HfZr2RuO8 (Pmm2)

This crystal was built from Hf3TiO8 (Pmm2; itself made from HfO2 by substitution) by replacing Ti by Ru, then replacing 66.7% of the Hf by Zr in an ordered pattern.

Method
PBE: plane-wave DFT, gave the structure
HSE06: hybrid DFT, at the PBE geometry
MACE-MPA-0+D3(BJ): machine-learned potential, relaxed for itself

Computing times, on virtual CPUs of a shared Intel Xeon (Granite Rapids) server
Method | k-points | One run
PBE | 7×4×5 | 76 s on 1 CPU
r2SCAN | 7×4×5 | 59 s on 1 CPU
HSE06 | 4×2×3 | 1.9 min on 2 CPUs
MACE-MPA-0+D3(BJ) | n/a | under 1 s on 1 CPU
One run is the wall time to compute the 12-atom cell from scratch, at fixed geometry with those k-points, plus any analysis of its bands, orbitals and charges, which differs between methods.

The HSE06 k-mesh misses a band edge, which was reached by a step of 0.15 eV along the PBE bands.

Properties
Property | PBE | HSE06 | MACE-MPA-0+D3(BJ)
Band gap (eV) | 0.63 | 2.61 | n/a
Formation energy (eV/atom) | −2.658 | n/a | −2.843
Volume per atom (Å³) | 10.79 | n/a | 11.00
Bulk modulus (GPa) | 202 | n/a | n/a

In PBE the gap is indirect; the valence edge is mainly Ru d; the conduction edge is mainly Ru d.

Stability
At 0 K, PBE finds no imaginary vibration at the zone centre, though MACE-MPA-0+D3(BJ) finds it unstable, with imaginary vibration at the zone centre (down to 49i cm⁻¹).

Structure
data_HfZr2RuO8
_symmetry_space_group_name_H-M 'Pmm2'
_symmetry_Int_Tables_number 25
_cell_length_a 3.55
_cell_length_b 7.193
_cell_length_c 5.069
_cell_angle_alpha 90
_cell_angle_beta 90
_cell_angle_gamma 90
loop_
_atom_site_label
_atom_site_fract_x
_atom_site_fract_y
_atom_site_fract_z
O1 0 0 0.7195
O2 0.5 0.2572 0.7637
O3 0.5 0.2566 0.2743
O4 0 0 0.2155
O5 0 0.5 0.7329
O6 0 0.5 0.2542
Ru1 0.5 0.5 0.5037
Hf1 0.5 0 0.4966
Zr1 0 0.2556 0.0008